Relaxed structures: NiCu2

One point defect at a time was put into NiCu2: Ni vacancy; Ni-on-Cu antisite. The perfect cell has 27 atoms. Its lattice was held, and the atoms relaxed.

A neutral Ni vacancy in NiCu2 (I4/mmm), 27-atom cell, spin-polarized, relaxed in PBE:
{"group": "I4/mmm", "cell": {"a": 7.611, "c": 10.744}, "sites": [["Cu", "4e", 0, 0, 0.333], ["Cu", "16m", 0.165, 0.165, 0.1601], ["Cu", "16n", 0, 0.3318, 0.334], ["Ni", "8h", 0.1666, 0.1666, 0.5], ["Ni", "8i", 0, 0.3372, 0]]}

A neutral Ni-on-Cu antisite in NiCu2 (I4/mmm), 27-atom cell, relaxed in PBE:
{"group": "I4mm", "cell": {"a": 7.611, "c": 10.744}, "sites": [["Cu", "2a", 0, 0, 0.6643], ["Cu", "8c", 0.1659, 0.1659, 0.1651], ["Cu", "8c", 0.1665, 0.1665, 0.8354], ["Cu", "8d", 0, 0.3323, 0.3355], ["Cu", "8d", 0, 0.3332, 0.6642], ["Ni", "2a", 0, 0, 0.3378], ["Ni", "2a", 0, 0, 0.9998], ["Ni", "8c", 0.1663, 0.1663, 0.4993], ["Ni", "8d", 0, 0.3332, 0]]}
